Mg2SnSi2O8 (C2/m)

This crystal was modelled from Mg2Ge3O8 (C2/m) by replacing 33.3% of the Ge by Sn in an ordered pattern, then replacing Ge by Si.

Method
VASP relaxed the cell in HSE06, with PBE PAW potentials (O, Mg, Si, Sn_d), a 520 eV cutoff, Gaussian smearing of 0.02 eV, 25% exact exchange screened at 0.2 1/Å, and energies, forces and stresses corrected to twice the k-points along each axis by r2SCAN's change. That geometry also served for G0W0@r2SCAN (VASP). A copy was also relaxed with r2SCAN (VASP).

Computing times, on virtual CPUs of a shared Intel Xeon server
Method | k-points | One run
HSE06 (VASP) | 3×3×3 | 7.2 min on 8 CPUs
r2SCAN (VASP) | 5×5×5 | 4.8 min on 1 CPU
OFR2 (VASP) | 5×5×5 | 2.7 min on 1 CPU
mBJ (VASP) | 5×5×5 | 5 min on 1 CPU
B3LYP (VASP) | 3×3×3 | 2.9 min on 8 CPUs
G0W0@r2SCAN (VASP) | 3×3×3 | 30 min on 16 CPUs
evGW0@r2SCAN (VASP) | 3×3×3 | 18 min on 16 CPUs
G0W0+BSE (VASP) | 4×4×5 | 11 min on 16 CPUs
One run is the wall time to compute the 13-atom cell from scratch, at fixed geometry with those k-points, plus any analysis of its bands, orbitals and charges, which differs between methods. Semilocal runs correct the energies, forces and stresses of HSE06 (VASP) for a coarse k-mesh, and a single run's time leaves them out. The time of a method with +BSE in its name includes its semilocal bands and screening, but not the run whose gap it borrows.

The G0W0@r2SCAN k-mesh misses a band edge, which was reached by a step of 0.09 eV along the r2SCAN bands. The HSE06 k-mesh is coarse, which can put its gap about 0.05 eV off.

Properties
Method | Band gap (eV) | Formation energy (eV/atom) | Volume per atom (Å³) | Harmonic-mean electron mass (m_e)
HSE06 | 5.49 | −2.511 | 10.08 | 0.404
G0W0@r2SCAN | 6.44 | n/a | n/a | n/a
r2SCAN | 4.30 | −2.645 | 10.11 | 0.410

In HSE06 the gap is indirect. The self-consistent evGW0@r2SCAN in the program VASP gives a band gap of 6.55 eV. The force field rigid-ion Morse has no result, as it relaxes the crystal to another structure. Excitons were added by the Bethe-Salpeter equation (G0W0+BSE, in VASP), on PBEsol bands moved rigidly to the gap of G0W0@r2SCAN. The equation's k-mesh and limited bands can put its refractive index 5% off, or 10% near the absorption edge. Too narrow a borrowed gap puts the excitons too low by as much, and an index too high. In G0W0+BSE, the mean refractive index at 589 nm is 1.81.

Stability
At 0 K, the machine-learned potential SevenNet-0 finds no imaginary vibration in a supercell of 26 atoms.

Structure
{"space_group": "C2/m (No. 12)", "abc_angstrom": [10.242, 5.504, 4.984], "angles": [90, 111.17, 90], "sites": [["O", "4i", 0.1028, 0, 0.4351], ["O", "4i", 0.4009, 0, 0.5758], ["O", "8j", 0.3874, 0.2577, 0.134], ["Mg", "4i", 0.7207, 0, 0.1607], ["Sn", "2a", 0, 0, 0], ["Si", "4h", 0, 0.2692, 0.5]]}